Relaxed structures: Ga3AsSb2

One point defect at a time was put into Ga3AsSb2: As vacancy; Ga vacancy (next to 4 Sb); Sb-on-Ga antisite (next to 4 Sb). The perfect cell has 30 atoms. Its lattice was held, and the atoms relaxed.

A neutral As vacancy in Ga3AsSb2 (I-4m2), 30-atom cell, relaxed in r2SCAN (VASP):
29
Lattice="-4.2352 -8.4705 0 8.4705 -4.2352 0 -2.1176 6.3528 8.9465" pbc="T T T"
Ga 0.098 -4.304 0.029
Ga 8.37 -4.171 0.029
Ga 0.015 -8.458 0.051
Ga 4.219 -8.488 0.051
Sb 4.205 -6.305 1.509
Sb 4.264 -2.171 1.509
Sb -0.001 -2.12 1.514
Sb 4.073 -10.541 1.722
Sb 0.161 -6.405 1.722
Ga -2.118 -6.355 3.094
Ga -2.118 -2.116 3.051
Ga 2.116 -2.124 3.051
Ga 2.364 -6.492 3.45
Ga 6.105 -1.984 3.45
As -2.128 -4.203 4.439
As 2.126 -0.038 4.439
As 2.149 -4.202 4.501
As -2.15 -0.038 4.501
Ga -4.425 -3.947 5.506
Ga 4.424 -0.294 5.506
Ga 0.006 -4.248 5.824
Ga -0.008 0.008 5.824
Ga 4.234 -4.238 5.902
Sb 4.298 1.948 7.19
Sb -0.064 2.282 7.19
Sb -0.001 -2.12 7.4
Sb -4.274 -2.095 7.469
Sb 4.272 -2.146 7.469
Ga 2.117 2.115 8.746

A neutral As vacancy in Ga3AsSb2 (I-4m2), 30-atom cell, relaxed in PBEsol (VASP):
29
Lattice="-4.2267 -8.4533 0 8.4533 -4.2267 0 -2.1133 6.34 8.9181" pbc="T T T"
Ga 4.114 -12.601 0.029
Ga 0.111 -4.311 0.029
Ga 4.217 -8.468 0.056
Ga 0.008 -8.444 0.056
Sb 4.166 -6.284 1.512
Sb 4.286 -2.175 1.512
Sb -0.001 -2.116 1.5
Sb 4.046 -10.513 1.736
Sb 0.179 -6.399 1.736
Ga -2.122 -2.103 3.036
Ga 2.12 -2.129 3.036
Ga -2.114 -6.343 3.087
Ga 2.363 -6.544 3.502
Ga 6.089 -1.915 3.502
As -2.147 -4.189 4.43
As 2.145 -0.043 4.43
As 2.136 -4.21 4.484
As -2.137 -0.022 4.484
Ga -4.489 -3.918 5.427
Ga 4.487 -0.313 5.427
Ga -0.008 -4.245 5.808
Ga 0.007 0.013 5.808
Ga 4.226 -4.229 5.883
Sb 4.293 1.915 7.145
Sb -0.068 2.307 7.145
Sb -4.273 -2.106 7.442
Sb -0.001 -2.116 7.383
Sb 4.271 -2.126 7.442
Ga 2.112 2.111 8.708

A neutral Ga vacancy (next to 4 Sb) in Ga3AsSb2 (I-4m2), 30-atom cell, relaxed in r2SCAN (VASP):
{"group": "I-4", "cell": {"a": 9.47, "c": 17.893}, "sites": [["As", "2c", 0, 0.5, 0.25], ["As", "8g", 0.1025, 0.7991, 0.7491], ["Ga", "4e", 0, 0, 0.3262], ["Ga", "8g", 0.0923, 0.2963, 0.1731], ["Ga", "8g", 0.1003, 0.2938, 0.8273], ["Ga", "8g", 0.1152, 0.3041, 0.4986], ["Sb", "4f", 0, 0.5, 0.5866], ["Sb", "8g", 0.0851, 0.8324, 0.0798], ["Sb", "8g", 0.0953, 0.7942, 0.4132]]}

A neutral Sb-on-Ga antisite (next to 4 Sb) in Ga3AsSb2 (I-4m2), 30-atom cell, relaxed in r2SCAN (VASP):
{"group": "I-4", "cell": {"a": 9.47, "c": 17.893}, "sites": [["As", "2c", 0, 0.5, 0.25], ["As", "8g", 0.0969, 0.8006, 0.7503], ["Ga", "4e", 0, 0, 0.3262], ["Ga", "8g", 0.0941, 0.2997, 0.5008], ["Ga", "8g", 0.101, 0.3037, 0.8238], ["Ga", "8g", 0.106, 0.3023, 0.1768], ["Sb", "2a", 0, 0, 0], ["Sb", "4f", 0, 0.5, 0.5876], ["Sb", "8g", 0.1026, 0.8018, 0.4134], ["Sb", "8g", 0.1083, 0.7794, 0.096]]}
